Orthorhombic Nb2PtLi3 from first principles

This crystal was modelled from Nb2PtPd3 (Pmm2) by replacing Pd by Li.

Method
Structure relaxed by r2SCAN in the program VASP. Also run on that structure: the hybrid HSE06 (VASP). Relaxed separately: PBEsol (Quantum ESPRESSO) and the machine-learned potential PET-OMat-S.

Computing times, on virtual CPUs of a shared Intel Xeon server
Method | k-points | One run
r2SCAN (VASP) | 13×9×4 | not given
r2SCAN (GPAW) | 13×9×4 | 1.7 min on 8 CPUs
PBEsol (Quantum ESPRESSO) | 13×9×4 | not given
OFR2 (VASP) | 13×9×4 | not given
SCAN (VASP) | 13×9×4 | not given
HSE06 (VASP) | 12×8×4 | not given
PET-OMat-S | n/a | under 1 s on 1 CPU
PBEsol+DMFT (w2dynamics) | 14×8×4 | not given
One run is the wall time to compute the 6-atom cell from scratch, at fixed geometry with those k-points, plus any analysis of its bands, orbitals and charges, which differs between methods. HSE06 (VASP) takes its exact exchange from every second k-point along each axis. DMFT's k-points and times are for primitive cells, which can have fewer atoms, and one run covers its bands and all the iterations of its loop.

HSE06 tends to make a metal's bands too wide and its moments too large, so a GGA is often nearer to measurement. The density of states is a broadened average over interpolated bands, and can be 20% or more from the value at the Fermi level itself.

Structure
data_Nb2PtLi3
_symmetry_space_group_name_H-M 'Pmm2'
_symmetry_Int_Tables_number 25
_cell_length_a 2.687
_cell_length_b 4.209
_cell_length_c 8.527
_cell_angle_alpha 90
_cell_angle_beta 90
_cell_angle_gamma 90
loop_
_atom_site_label
_atom_site_fract_x
_atom_site_fract_y
_atom_site_fract_z
Nb1 0 0 0.0221
Nb2 0.5 0.5 0.476
Li1 0 0 0.3285
Li2 0 0 0.6674
Li3 0.5 0.5 0.8231
Pt1 0.5 0.5 0.1716

Properties
Formation energy (eV/atom): r2SCAN gives 0.123, PBEsol gives 0.154, PET-OMat-S gives 0.130
Volume per atom (Å³): r2SCAN gives 16.07, PBEsol gives 15.65, PET-OMat-S gives 16.26
Bulk modulus (GPa): PET-OMat-S gives 67
Density of states at E_F (states/eV per atom): r2SCAN gives 0.54, HSE06 gives 0.39, PBEsol gives 0.59

It has no band gap in r2SCAN, and the states at the Fermi level are mainly Nb d. It has none in HSE06 either. Dynamical mean-field theory (PBEsol+DMFT in w2dynamics; U = 3 eV and J = 0.48 eV on Nb d) describes the paramagnet at 600 K. Such results depend on U and J. The paramagnet is a Fermi liquid. It has a mass enhancement of 1.2 and no large unscreened d moment.

Stability
At 0 K, PET-OMat-S finds no imaginary vibration in a supercell of 48 atoms. In r2SCAN it is unstable against its elements.